Computed properties of PdTlSe (C2/m)

This crystal was built from PtTlSe (C2/m) by replacing Pt by Pd.

Structure relaxed by r2SCAN in our DFT code. Relaxed separately: PBEsol (our DFT code) and the machine-learned potential PET-OMat-S.

Computing times, on virtual CPUs of a shared AMD EPYC server
Method | k-points | One run
r2SCAN (our DFT code) | 11×11×6 | 2.4 min on 1 CPU
r2SCAN (GPAW) | 11×11×6 | not given
PBEsol (our DFT code) | 11×11×6 | 84 s on 1 CPU
OFR2 (VASP) | 11×11×6 | not given
r2SCAN (our DFT code, second run) | 11×11×6 | 53 s on 2 CPUs
HSE06 (our DFT code) | 9×9×5 | 80 s on 8 CPUs
PET-OMat-S | n/a | under 1 s on 1 CPU
PBEsol+DMFT (w2dynamics) | 10×6×10 | not given
One run is the wall time to compute the 6-atom cell from scratch, at fixed geometry with those k-points, plus any analysis of its bands, orbitals and charges, which differs between methods. DMFT's k-points and times are for primitive cells, which can have fewer atoms, and one run covers its bands and all the iterations of its loop.

A machine-learned potential finds that this structure, once disturbed, distorts and gains at least 11 meV per atom. The density of states is a broadened average over interpolated bands, and can be 20% or more from the value at the Fermi level itself.

Method | Formation energy (eV/atom) | Volume per atom (Å³) | Density of states at E_F (states/eV per atom) | Highest phonon at Γ (cm⁻¹)
r2SCAN | −0.399 | 25.15 | 0.10 | n/a
PBEsol | −0.311 | 23.53 | 0.27 | 229
PET-OMat-S | −0.359 | 26.25 | n/a | 223

It has no band gap in r2SCAN. It has none in HSE06 either. Dynamical mean-field theory (PBEsol+DMFT in w2dynamics; U = 5.1 eV and J = 0.7 eV on Pd d; a static U of 3 eV on Se p) describes the paramagnet at 600 K. Such results depend on U and J, and some true Mott insulators stay metals. The paramagnet is a Fermi liquid. It has a mass enhancement of 1.0 and no large unscreened d moment.

At 0 K, PBEsol finds almost no stiffness against one strain.

The crystal is monoclinic (C2/m). Its primitive cell in extended XYZ format, in Å:
6
Lattice="6.7451 -1.8658 0.0721 6.7451 1.8658 0.0721 -0.2555 0 5.9938" pbc="T T T"
Se 5.341 0 0.964
Se 7.894 0 5.174
Pd 0 0 0
Pd 6.617 0 3.069
Tl 1.959 0 2.166
Tl 11.276 0 3.972